Crystal record: Ba3Fe2O6 (I4/mmm)

The starting structure is that of Ba3In2O6 (I4/mmm), with In replaced by Fe.

Method
VASP relaxed the atoms and the lattice in PBE+U, with PBE PAW potentials (O, Fe_pv, Ba_sv_GW), a 520 eV cutoff, Gaussian smearing of 0.05 eV, U = 5.3 eV on Fe d and 4×4×4 k-points along the computed cell's own vectors. r2SCAN was run once at that geometry, with no U, from the same starting spins. The spins are collinear and spin–orbit coupling is left out, so no moment has an orbital part. An atom's moment is the part within a sphere round it, so the atoms' moments needn't add up to the cell's. In a test, such moments on V to Ni lay typically 0.2 to 0.4 μB from measured ordered moments. In a test, a search of spin orders like the one below ended with antiparallel spins for three in four known antiferromagnets, and with parallel ones for seven in eight ferromagnets.

Computing times, on virtual CPUs of a shared Intel Xeon server
Method | k-points | Work | Runs | Total CPU time
PBE+U (VASP) | 4×4×4 | 1 cell of 22 atoms, relaxed | 8 | 5.5 h
r2SCAN (VASP) | 4×4×4 | 1 cell of 22 atoms, fixed geometry | 1 | 90 min
A total includes any relaxation, mostly from another method's geometry, and further runs for band edges, spin states, other properties or references, whose cells and meshes can differ.

The PBE+U formation energy is against the pure elements, each relaxed by the same method but with no U on Fe. It includes the fitted corrections of Wang et al. (2021) that the Materials Project uses: −0.687 eV for each O and −2.256 eV for each Fe. In a test on known compounds, such values lay typically 0.05 eV per atom from measured enthalpies, and over 0.18 in one case of ten. It doesn't show whether the crystal is stable against other compounds.

Results
Property | Method and value
Net spin moment of the 22-atom cell | PBE+U gives 0.00 μB, r2SCAN gives 0.00 μB
Formation energy | PBE+U gives −2.484 eV/atom
Volume | PBE+U gives 15.99 Å³ per atom

In PBE+U the state given has antiparallel spins that cancel, and a gap at the computed k-points. Its spins started with sizes of 5 μB on Fe. The cell was doubled to hold this order. The crystal was first relaxed from a start with parallel spins, and two other patterns of signs were then tried at that geometry. The lower lay 132 meV per atom of Fe below the first state, so it was relaxed in its turn and is the one given. The first had parallel spins, with a net moment of 20.00 μB for this cell. An order that wasn't tried may lie lower. The relaxation kept the symmetry of the atoms and their starting spins. Any distortions of under 0.02 Å were then averaged out.

Structure
The crystal is tetragonal (I4/mmm). Its 22-atom cell in POSCAR format:
Ba3Fe2O6
1.0
4.0366 4.0366 0
-4.0366 4.0366 0
-2.0183 2.0183 10.7942
O Fe Ba
12 4 6
Direct
0.5 0.6924 0.6153
0.5 0.3076 0.3847
0.75 0.8369 0.8262
0.25 0.8369 0.8262
0.25 0.1631 0.1738
0.75 0.1631 0.1738
0 0.1924 0.6153
0 0.8076 0.3847
0.25 0.3369 0.8262
0.75 0.3369 0.8262
0.75 0.6631 0.1738
0.25 0.6631 0.1738
0.5 0.6039 0.7923
0.5 0.3961 0.2077
0 0.1039 0.7923
0 0.8961 0.2077
0.5 0.819 0.362
0.5 0.181 0.638
0.5 0 0
0 0.319 0.362
0 0.681 0.638
0 0.5 0

Spin moments in μB, in the same order of atoms:
PBE+U: 0.17 −0.17 0.00 0.00 0.00 0.00 −0.17 0.17 0.00 0.00 0.00 0.00 4.13 −4.13 −4.13 4.13 0.00 0.00 0.00 0.00 0.00 0.00
r2SCAN: 0.22 −0.22 0.00 0.00 0.00 0.00 −0.22 0.22 0.00 0.00 0.00 0.00 3.88 −3.88 −3.88 3.88 0.00 0.00 0.00 0.00 0.00 0.00